Relaxed structures: BaRh2Sb

Films of BaRh2Sb with (11-20) faces were cut to different thicknesses. Each has the bulk's composition, and bare surfaces. Indices refer to the conventional cell of the ordered crystal (R-3m). The in-plane lattice was held at the bulk's, and all atoms relaxed.

BaRh2Sb (R-3m), relaxed in r2SCAN+rVV10+SOC:
{"group": "R-3m", "cell": {"a": 4.503, "c": 16.597}, "sites": [["Ba", "3a", 0, 0, 0], ["Rh", "6c", 0, 0, 0.1943], ["Sb", "3b", 0, 0, 0.5]]}

The (11-20) surface of BaRh2Sb (R-3m), 4.5 Å film, relaxed in r2SCAN:
8
Lattice="7.6484 -0.0107 0 -2.2992 5.7259 0 0 0 15.2376" pbc="T T F"
Sb -1.15 2.863 6.439
Rh 4.964 0.639 6.566
Ba 2.675 2.858 6.625
Rh 0.385 5.077 6.566
Ba 0 0 8.613
Rh 5.359 2.208 8.671
Rh -0.01 3.507 8.671
Sb 3.824 -0.005 8.799

The (11-20) surface of BaRh2Sb (R-3m), 4.5 Å film, relaxed in PBEsol:
8
Lattice="7.5508 0.0173 0 -2.249 5.6473 0 0 0 15.2376" pbc="T T F"
Sb -1.124 2.824 6.435
Rh 4.902 0.649 6.566
Ba 2.651 2.832 6.635
Rh 0.4 5.016 6.566
Ba 0 0 8.602
Rh 5.3 2.201 8.671
Rh 0.002 3.464 8.671
Sb 3.775 0.009 8.802

The (11-20) surface of BaRh2Sb (R-3m), 4.5 Å film, relaxed in r2SCAN+rVV10+SOC:
8
Lattice="7.5923 0.0168 0 -2.2618 5.6784 0 0 0 15.2376" pbc="T T F"
Sb -1.131 2.839 6.436
Rh 4.937 0.647 6.567
Ba 2.665 2.848 6.611
Rh 0.394 5.048 6.567
Ba 0 0 8.627
Rh 5.321 2.218 8.671
Rh 0.01 3.478 8.671
Sb 3.796 0.008 8.802

The (11-20) surface of BaRh2Sb (R-3m), 6.7 Å film, relaxed in r2SCAN:
12
Lattice="7.6484 -0.0107 0 -2.2992 5.7259 0 0 0 17.4752" pbc="T T F"
Ba 2.675 2.858 6.409
Sb -1.15 2.863 6.532
Rh 4.952 0.689 6.559
Rh 0.397 5.026 6.559
Ba 0 0 8.738
Sb 3.824 -0.005 8.738
Rh 5.198 2.311 8.738
Rh 0.151 3.405 8.738
Rh 4.952 0.689 10.916
Sb -1.15 2.863 10.943
Rh 0.397 5.026 10.916
Ba 2.675 2.858 11.066

The (11-20) surface of BaRh2Sb (R-3m), 6.7 Å film, relaxed in PBEsol:
12
Lattice="7.5508 0.0173 0 -2.249 5.6473 0 0 0 17.4752" pbc="T T F"
Ba 2.651 2.832 6.421
Sb -1.124 2.824 6.538
Rh 4.884 0.713 6.565
Rh 0.418 4.951 6.565
Ba 0 0 8.738
Sb 3.775 0.009 8.738
Rh 5.121 2.332 8.738
Rh 0.181 3.333 8.738
Rh 4.884 0.713 10.91
Sb -1.124 2.824 10.937
Rh 0.418 4.951 10.91
Ba 2.651 2.832 11.055

The (11-20) surface of BaRh2Sb (R-3m), 6.7 Å film, relaxed in r2SCAN+rVV10+SOC:
12
Lattice="7.5923 0.0168 0 -2.2618 5.6784 0 0 0 17.4752" pbc="T T F"
Ba 2.665 2.848 6.41
Sb -1.131 2.839 6.531
Rh 4.928 0.692 6.56
Rh 0.402 5.003 6.56
Ba 0 0 8.738
Sb 3.796 0.008 8.738
Rh 5.165 2.314 8.738
Rh 0.166 3.381 8.738
Rh 4.928 0.692 10.915
Sb -1.131 2.839 10.945
Rh 0.402 5.003 10.915
Ba 2.665 2.848 11.065

The (11-20) surface of BaRh2Sb (R-3m), 9.0 Å film, relaxed in r2SCAN:
16
Lattice="7.6484 -0.0107 0 -2.2992 5.7259 0 0 0 19.7128" pbc="T T F"
Ba 2.675 2.858 6.374
Sb -1.15 2.863 6.485
Rh 4.913 0.712 6.569
Rh 0.436 5.003 6.569
Ba 0 0 8.565
Rh 5.224 2.269 8.724
Rh 0.125 3.447 8.724
Sb 3.824 -0.005 8.797
Sb -1.15 2.863 10.916
Rh 5.099 0.578 10.989
Rh 0.25 5.137 10.989
Ba 2.675 2.858 11.147
Rh 5.41 2.135 13.144
Rh -0.061 3.581 13.144
Sb 3.824 -0.005 13.228
Ba 0 0 13.338

The (11-20) surface of BaRh2Sb (R-3m), 9.0 Å film, relaxed in PBEsol:
16
Lattice="7.5508 0.0173 0 -2.249 5.6473 0 0 0 19.7128" pbc="T T F"
Ba 2.651 2.832 6.399
Sb -1.124 2.824 6.505
Rh 4.855 0.727 6.579
Rh 0.447 4.937 6.579
Ba 0 0 8.585
Rh 5.151 2.276 8.737
Rh 0.151 3.388 8.737
Sb 3.775 0.009 8.799
Sb -1.124 2.824 10.913
Rh 5.051 0.573 10.975
Rh 0.251 5.091 10.975
Ba 2.651 2.832 11.128
Rh 5.346 2.122 13.134
Rh -0.045 3.542 13.134
Sb 3.775 0.009 13.208
Ba 0 0 13.314

The (11-20) surface of BaRh2Sb (R-3m), 9.0 Å film, relaxed in r2SCAN+rVV10+SOC:
16
Lattice="7.5923 0.0168 0 -2.2618 5.6784 0 0 0 19.7128" pbc="T T F"
Ba 2.665 2.848 6.379
Sb -1.131 2.839 6.486
Rh 4.889 0.716 6.573
Rh 0.441 4.979 6.573
Ba 0 0 8.579
Rh 5.188 2.276 8.726
Rh 0.142 3.419 8.726
Sb 3.796 0.008 8.799
Sb -1.131 2.839 10.914
Rh 5.069 0.588 10.987
Rh 0.261 5.107 10.987
Ba 2.665 2.848 11.134
Rh 5.368 2.149 13.14
Rh -0.038 3.547 13.14
Sb 3.796 0.008 13.227
Ba 0 0 13.334
